Y4Bi3PS4 (I-42m)

Y4Bi3PS4 was built from YAsS (Pnma) by replacing As by Bi, then replacing 25% of the Bi by P in an ordered pattern.

Structure relaxed by r2SCAN in our DFT code. Also run on that structure: LDA (VASP). Relaxed separately: PBEsol (our DFT code) and the machine-learned potential PET-OMat-S.

Computing times, on virtual CPUs of a shared AMD EPYC server
Method | k-points | One run
r2SCAN (our DFT code) | 6×6×6 | 87 s on 1 CPU
r2SCAN (VASP) | 6×6×6 | not given
PBEsol (our DFT code) | 6×6×6 | 59 s on 1 CPU
LDA (VASP) | 6×6×6 | not given
r2SCAN+D3(BJ)-ATM (our DFT code) | 6×6×6 | 55 s on 1 CPU
HSE06 (our DFT code) | 6×6×6 | 76 s on 8 CPUs
PET-OMat-S | n/a | under 1 s on 1 CPU
One run is the wall time to compute the 12-atom cell from scratch, at fixed geometry with those k-points, plus any analysis of its bands, orbitals and charges, which differs between methods.

The formation energy's elemental references include orthorhombic P and the S8 molecule. The density of states is a broadened average over interpolated bands, and can be 20% or more from the value at the Fermi level itself.

The crystal is tetragonal (I-42m). Its primitive cell in POSCAR format:
Y4Bi3PS4
1.0
0 -4.0786 4.0786
0 -4.0786 -4.0786
8.6404 4.0786 0
S P Bi Y
4 1 3 4
Direct
0.3114 0.0641 0.6255
0.8141 0.5614 0.6255
0.1886 0.4386 0.3745
0.6859 0.9359 0.3745
0.25 0.5 0
0.75 0 0
0.75 0.5 0
0.25 0 0
0.1631 0.8952 0.3083
0.6452 0.4131 0.3083
0.3369 0.5869 0.6917
0.8548 0.1048 0.6917

Property | Method and value
Formation energy (eV/atom) | r2SCAN gives −1.535, PBEsol gives −1.389, PET-OMat-S gives −1.292
Volume per atom (Å³) | r2SCAN gives 23.96, PBEsol gives 23.12, PET-OMat-S gives 24.18
Density of states within 0.4 eV of E_F (states/eV per atom) | r2SCAN gives 0.06, PBEsol gives 0.10, LDA gives 0.10

It has no band gap in r2SCAN, and the states at the Fermi level are mainly Bi p and Y d. With 7×7×7 k-points in place of 6×6×6, r2SCAN gives a density of states within 0.4 eV of E_F of 0.16 states/eV per atom.

At 0 K, PET-OMat-S finds a vibration that is very soft or unstable.